Crystal record: Ca3Lu4O9 (R32)

Ca3Lu4O9 was built from Ba3Lu4O9 (R32) by replacing Ba by Ca.

Method
Our DFT code relaxed the cell in HSE06, with our DFT code's soft PAW datasets, plane waves to 420 eV, Gaussian smearing of 0.02 eV. That geometry also served for the hybrid HISS+SOC (our DFT code). A copy was also relaxed with r2SCAN (our DFT code).

Computing times, on virtual CPUs of a shared AMD EPYC server
Method | k-points | One run
HSE06 (our DFT code) | 5×5×5 | 1.7 min on 6 CPUs
r2SCAN (our DFT code) | 5×5×5 | 88 s on 1 CPU
MS0 (VASP) | 5×5×5 | not given
r2SCAN+D3(BJ)-ATM (our DFT code) | 5×5×5 | 98 s on 2 CPUs
HISS+SOC (our DFT code) | 3×3×3 | 4.5 min on 6 CPUs
One run is the wall time to compute the 16-atom cell from scratch, at fixed geometry with those k-points, plus any analysis of its bands, orbitals and charges, which differs between methods.

A machine-learned potential finds that this structure, once disturbed, distorts and gains at least 5 meV per atom. HISS is a doubly range-separated hybrid on PBE, with exact exchange only at middle range.

Structure
The crystal is trigonal (R32). Its primitive cell in POSCAR format:
Ca3Lu4O9
1.0
5.7206 0 0
-2.8603 -4.9542 0
0 3.3028 -8.1899
O Ca Lu
9 3 4
Direct
0.6092 0 0
0.3908 0.3908 0
0 0.6092 0
0.1838 0.7238 0.6694
0.54 0.4857 0.6694
0.9456 0.1294 0.6694
0.8162 0.8706 0.3306
0.46 0.2762 0.3306
0.0544 0.5143 0.3306
0 0 0
0.5902 0.1805 0.7707
0.4098 0.8195 0.2293
0.8458 0.6915 0.5373
0.1542 0.3085 0.4627
0.7189 0.4379 0.1568
0.2811 0.5621 0.8432

Lu has 6 O at 2.15 to 2.41 Å.

Properties
Property | HSE06 | r2SCAN | HISS+SOC
Band gap (eV) | 5.09 | 3.91 | 5.86
Formation energy (eV/atom) | −3.320 | −3.511 | n/a
Volume per atom (Å³) | 14.51 | 14.40 | n/a
Harmonic-mean electron mass (m_e) | n/a | 0.429 | n/a
Harmonic-mean hole mass (m_e) | n/a | 1.12 | n/a

In HSE06 the gap is direct.

Stability
At 0 K, PBEsol in our DFT code finds it unstable, with imaginary vibration at the zone centre (down to 86i cm⁻¹).